Relaxed structures: Ba2NiOsO6

In Ba2NiOsO6, one O atom in 24 was replaced by N or S. All runs used one cell of 40 atoms, in which the atoms and the lattice relaxed.

N substituting for O in Ba2NiOsO6 (Fm-3m), 1 in 24, spin-polarized, relaxed in r2SCAN:
{"group": "P4mm", "cell": {"a": 8.068, "c": 7.977}, "sites": [["Ba", "4d", 0.2453, 0.2453, 0.7502], ["Ba", "4d", 0.2538, 0.2538, 0.2511], ["N", "1b", 0.5, 0.5, 0.7377], ["Ni", "1a", 0, 0, 0.0017], ["Ni", "1b", 0.5, 0.5, 0.0008], ["Ni", "2c", 0, 0.5, 0.5003], ["O", "1a", 0, 0, 0.2565], ["O", "1a", 0, 0, 0.7417], ["O", "1b", 0.5, 0.5, 0.2627], ["O", "2c", 0, 0.5, 0.2409], ["O", "2c", 0, 0.5, 0.7575], ["O", "4e", 0, 0.24, 0.4992], ["O", "4e", 0, 0.2603, 0.9994], ["O", "4f", 0.2406, 0.5, 0.9978], ["O", "4f", 0.2591, 0.5, 0.4988], ["Os", "1a", 0, 0, 0.4965], ["Os", "1b", 0.5, 0.5, 0.5194], ["Os", "2c", 0, 0.5, 0.9995]]}

N substituting for O in Ba2NiOsO6 (Fm-3m), 1 in 24, spin-polarized, relaxed in PBEsol:
{"group": "P4mm", "cell": {"a": 8.017, "c": 7.874}, "sites": [["Ba", "4d", 0.2454, 0.2454, 0.75], ["Ba", "4d", 0.2542, 0.2542, 0.2512], ["N", "1b", 0.5, 0.5, 0.7439], ["Ni", "1a", 0, 0, 0.0018], ["Ni", "1b", 0.5, 0.5, 0.9918], ["Ni", "2c", 0, 0.5, 0.5007], ["O", "1a", 0, 0, 0.2548], ["O", "1a", 0, 0, 0.7431], ["O", "1b", 0.5, 0.5, 0.2606], ["O", "2c", 0, 0.5, 0.2434], ["O", "2c", 0, 0.5, 0.7554], ["O", "4e", 0, 0.2411, 0.4994], ["O", "4e", 0, 0.2588, 0.9995], ["O", "4f", 0.2405, 0.5, 0.9985], ["O", "4f", 0.2581, 0.5, 0.4986], ["Os", "1a", 0, 0, 0.4965], ["Os", "1b", 0.5, 0.5, 0.5196], ["Os", "2c", 0, 0.5, 0.9997]]}

S substituting for O in Ba2NiOsO6 (Fm-3m), 1 in 24, spin-polarized, relaxed in r2SCAN:
{"group": "P4mm", "cell": {"a": 8.041, "c": 8.303}, "sites": [["Ba", "4d", 0.2379, 0.2379, 0.7478], ["Ba", "4d", 0.246, 0.246, 0.2499], ["Ni", "1a", 0, 0, 0.0043], ["Ni", "1b", 0.5, 0.5, 0.0252], ["Ni", "2c", 0, 0.5, 0.4898], ["O", "1a", 0, 0, 0.2596], ["O", "1a", 0, 0, 0.7357], ["O", "1b", 0.5, 0.5, 0.2547], ["O", "2c", 0, 0.5, 0.2375], ["O", "2c", 0, 0.5, 0.7696], ["O", "4e", 0, 0.2433, 0.4985], ["O", "4e", 0, 0.2569, 0.9995], ["O", "4f", 0.2347, 0.5, 0.0112], ["O", "4f", 0.26, 0.5, 0.4877], ["Os", "1a", 0, 0, 0.4962], ["Os", "1b", 0.5, 0.5, 0.4875], ["Os", "2c", 0, 0.5, 0.0016], ["S", "1b", 0.5, 0.5, 0.7609]]}

S substituting for O in Ba2NiOsO6 (Fm-3m), 1 in 24, spin-polarized, relaxed in PBEsol:
{"group": "P4mm", "cell": {"a": 7.963, "c": 8.229}, "sites": [["Ba", "4d", 0.239, 0.239, 0.7475], ["Ba", "4d", 0.248, 0.248, 0.2501], ["Ni", "1a", 0, 0, 0.0046], ["Ni", "1b", 0.5, 0.5, 0.0246], ["Ni", "2c", 0, 0.5, 0.4937], ["O", "1a", 0, 0, 0.2592], ["O", "1a", 0, 0, 0.7346], ["O", "1b", 0.5, 0.5, 0.2561], ["O", "2c", 0, 0.5, 0.2381], ["O", "2c", 0, 0.5, 0.7658], ["O", "4e", 0, 0.2431, 0.4981], ["O", "4e", 0, 0.2564, 0.999], ["O", "4f", 0.2378, 0.5, 0.0099], ["O", "4f", 0.2569, 0.5, 0.4891], ["Os", "1a", 0, 0, 0.4956], ["Os", "1b", 0.5, 0.5, 0.4903], ["Os", "2c", 0, 0.5, 0.0013], ["S", "1b", 0.5, 0.5, 0.7626]]}
